AgMnMoO4 (Imma)

The starting structure is that of MgVCrO4 (Imma), with Cr replaced by Mn, V replaced by Mo, and Mg replaced by Ag.

VASP relaxed the atoms and the lattice in PBE+U, with PBE PAW potentials (O, Mn_pv, Mo_pv, Ag), a 520 eV cutoff, Gaussian smearing of 0.05 eV, U = 3.9 eV on Mn d, U = 4.38 eV on Mo d and 5×5×5 k-points along the computed cell's own vectors. r2SCAN was run once at that geometry, with no U, from the same starting spins. The spins are collinear and spin–orbit coupling is left out, so no moment has an orbital part. An atom's moment is the part within a sphere round it, so the atoms' moments needn't add up to the cell's. In a test, such moments on V to Ni lay typically 0.2 to 0.4 μB from measured ordered moments. In a test, a search of spin orders like the one below ended with antiparallel spins for three in four known antiferromagnets, and with parallel ones for seven in eight ferromagnets.

Computing times, on virtual CPUs of a shared server
Method | k-points | Work | Runs | Total CPU time
PBE+U (VASP) | 5×5×5 | 1 cell of 14 atoms, relaxed | 6 | 2.2 h
r2SCAN (VASP) | 5×5×5 | 1 cell of 14 atoms, fixed geometry | 1 | 29 min
A total includes any relaxation, mostly from another method's geometry, and further runs for band edges, spin states, other properties or references, whose cells and meshes can differ.

The PBE+U formation energy is against the pure elements, each relaxed by the same method but with no U on Mn or Mo. It includes the fitted corrections of Wang et al. (2021) that the Materials Project uses: −0.687 eV for each O, −1.668 eV for each Mn and −3.202 eV for each Mo. In a test on known compounds, such values lay typically 0.05 eV per atom from measured enthalpies, and over 0.18 in one case of ten. It doesn't show whether the crystal is stable against other compounds.

Property | Method and value
Net spin moment of the 14-atom cell | PBE+U gives 12.00 μB, r2SCAN gives 12.00 μB
Formation energy | PBE+U gives −1.627 eV/atom
Volume | PBE+U gives 13.63 Å³ per atom

In PBE+U the state given has parallel spins, and a gap at the computed k-points. Its spins started with sizes of 5 μB on Mn and 1 μB on Mo. The crystal was first relaxed from a start with parallel spins, and two other patterns of signs were then tried at that geometry. The first state is the one given. The nearest other had antiparallel spins that cancel, and lay 2 meV per atom of Mn or Mo above it. So small a difference leaves the true order open. The relaxation kept the symmetry of the atoms and their starting spins. Any distortions of under 0.02 Å were then averaged out.

The crystal is orthorhombic (Imma). Its 14-atom cell in JSON:
{"lattice_angstrom": [[-3.181, 3.3469, 4.4818], [3.181, -3.3469, 4.4818], [3.181, 3.3469, -4.4818]], "species": ["O", "O", "O", "O", "O", "O", "O", "O", "Mn", "Mn", "Mo", "Mo", "Ag", "Ag"], "fractional": [[0.7875, 0.2595, 0.972], [0.7875, 0.8156, 0.528], [0.2125, 0.7405, 0.028], [0.2125, 0.1844, 0.472], [0.8037, 0.2503, 0.5534], [0.1969, 0.2503, 0.9466], [0.1963, 0.7497, 0.4466], [0.8031, 0.7497, 0.0534], [0.0, 0.0, 0.0], [0.5, 0.0, 0.5], [0.0, 0.0, 0.5], [0.0, 0.5, 0.0], [0.6097, 0.3597, 0.25], [0.3903, 0.6403, 0.75]]}

Spin moments in μB, in the same order of atoms:
PBE+U: −0.03 −0.03 −0.03 −0.03 0.05 0.05 0.05 0.05 4.60 4.60 1.15 1.15 0.00 0.00
r2SCAN: −0.01 −0.01 −0.01 −0.01 0.09 0.09 0.09 0.09 4.49 4.49 1.07 1.07 0.01 0.01